Computed properties of PtPdNi2 (Cm)

The starting structure is that of Ni (Fm-3m), with 1/4 of the Ni replaced by Pd and 1/4 of the Ni replaced by Pt in one ordered arrangement.

We optimised the atoms and lattice with plane-wave PBEsol in Quantum ESPRESSO, keeping the symmetry. We then ran LAK (VASP) and LDA (VASP) on the result.

Computing times, on virtual CPUs of a shared Intel Xeon server
Method | k-points | One run
PBEsol (Quantum ESPRESSO) | 15×15×9 | 4 min on 16 CPUs
LDA (VASP) | 15×15×9 | not given
LAK (VASP) | 15×15×9 | not given
One run is the wall time to compute the 4-atom cell from scratch, at fixed geometry with those k-points, plus any analysis of its bands, orbitals and charges, which differs between methods.

The Fermi velocity is from interpolated bands, which at times puts it 10 to 20% too low. The density of states is a broadened average over interpolated bands, and can be 20% or more from the value at the Fermi level itself. The spins were started parallel.

The crystal is monoclinic, Cm (No. 8), with a = 8.790 Å, b = 2.678 Å, c = 4.439 Å, β = 103.0°. Its sites are Ni 2a (0.758, 0, 0.243), 2a (0.491, 0, 0.505); Pd 2a (0.244, 0, 0.728); Pt 2a (0.008, 0, 0.024).

Property | Method and value
Formation energy (eV/atom) | PBEsol gives −0.022
Spin moment per atom (μB) | PBEsol gives 0.55, LAK gives 0.62, LDA gives 0.50
Volume per atom (Å³) | PBEsol gives 12.73
Density of states at E_F (states/eV per atom) | PBEsol gives 1.46, LAK gives 0.62, LDA gives 1.64
Mean Fermi velocity (10⁵ m/s) | PBEsol gives 2.4, LAK gives 3.9, LDA gives 2.3

It has no band gap in PBEsol, and the states at the Fermi level are mainly Ni d.